Computed properties of PdAu12In6 (R-3)

The starting structure is a calculated one from the Alexandria database (agm003691659).

How was it computed?
Our DFT code relaxed the cell in r2SCAN, with our DFT code's soft PAW datasets, plane waves to 500 eV, Gaussian smearing of 0.1 eV. That geometry also served for the hybrid HSE06 (our DFT code). A copy was also relaxed with PBEsol (our DFT code) and the machine-learned potential PET-OMAD-S.

Computing times, on virtual CPUs of a shared AMD EPYC server
Method | k-points | One run
r2SCAN (our DFT code) | 4×4×4 | 61 s on 2 CPUs
r2SCAN (VASP) | 4×4×4 | not given
PBEsol (our DFT code) | 4×4×4 | 54 s on 1 CPU
v2-sregTM (VASP) | 4×4×4 | not given
r2SCAN+SOC (our DFT code) | 4×4×4 | 59 s on 4 CPUs
HSE06 (our DFT code) | 4×4×4 | 65 s on 8 CPUs
PET-OMAD-S | n/a | under 1 s on 1 CPU
One run is the wall time to compute the 19-atom cell from scratch, at fixed geometry with those k-points, plus any analysis of its bands, orbitals and charges, which differs between methods.

HSE06 tends to make a metal's bands too wide and its moments too large, so a GGA is often nearer to measurement. The density of states is a broadened average over interpolated bands, and can be 20% or more from the value at the Fermi level itself.

What does the calculation predict?
Formation energy (eV/atom): r2SCAN gives −0.158, PBEsol gives −0.132, PET-OMAD-S gives −0.119
Volume per atom (Å³): r2SCAN gives 19.31, PBEsol gives 18.71, PET-OMAD-S gives 18.69
Bulk modulus (GPa): PBEsol gives 105
Density of states within 0.4 eV of E_F (states/eV per atom): r2SCAN gives 0.28, HSE06 gives 0.24, PBEsol gives 0.29
Highest phonon at Γ (cm⁻¹): PBEsol gives 176, PET-OMAD-S gives 176

It has no band gap in r2SCAN. It has none in HSE06 either.

What is known of its stability?
At 0 K, PET-OMAD-S finds almost no stiffness against one strain.

Where are the atoms?
{"space_group": "R-3 (No. 148, hexagonal axes)", "abc_angstrom": [10.247, 10.247, 12.101], "angles": [90, 90, 120], "sites": [["Pd", "3a", 0, 0, 0], ["In", "18f", 0.2456, 0.3107, 0.0515], ["Au", "18f", 0.054, 0.2035, 0.4083], ["Au", "18f", 0.1823, 0.0852, 0.2019]]}